Relaxed structures: Ni2AuAg

A uniaxial stress strained Ni2AuAg along [100]. Positive strain is tensile. Indices refer to the conventional cell of the ordered crystal (Pmm2). On the hexagonal axes of the simpler crystal in which Ag and Au aren't told apart, [100] is of the type <11-20>. The atoms and the rest of the lattice relaxed, so that the only stress is the imposed one.

Ni2AuAg (Pmm2), -1% uniaxial strain along [100], spin-polarized, relaxed in PBEsol (VASP):
{"group": "Pmm2", "cell": {"a": 2.689, "b": 4.329, "c": 4.729}, "sites": [["Ag", "1b", 0, 0.5, 0.0022], ["Au", "1d", 0.5, 0.5, 0.5014], ["Ni", "1a", 0, 0, 0.3379], ["Ni", "1c", 0.5, 0, 0.8252]]}

Ni2AuAg (Pmm2), -2% uniaxial strain along [100], spin-polarized, relaxed in PBEsol (VASP):
{"group": "Pmm2", "cell": {"a": 2.662, "b": 4.337, "c": 4.753}, "sites": [["Ag", "1b", 0, 0.5, 0.004], ["Au", "1d", 0.5, 0.5, 0.5032], ["Ni", "1a", 0, 0, 0.3357], ["Ni", "1c", 0.5, 0, 0.8238]]}

Ni2AuAg (Pmm2), -3% uniaxial strain along [100], spin-polarized, relaxed in PBEsol (VASP):
{"group": "Pmm2", "cell": {"a": 2.635, "b": 4.345, "c": 4.776}, "sites": [["Ag", "1b", 0, 0.5, 0.0057], ["Au", "1d", 0.5, 0.5, 0.5049], ["Ni", "1a", 0, 0, 0.3336], ["Ni", "1c", 0.5, 0, 0.8225]]}

Ni2AuAg (Pmm2), -3% uniaxial strain along [100], other dimensions held, spin-polarized, relaxed in PBEsol (VASP):
{"group": "Pmm2", "cell": {"a": 2.635, "b": 4.32, "c": 4.706}, "sites": [["Ag", "1b", 0, 0.5, 0.0041], ["Au", "1d", 0.5, 0.5, 0.5036], ["Ni", "1a", 0, 0, 0.3334], ["Ni", "1c", 0.5, 0, 0.8256]]}
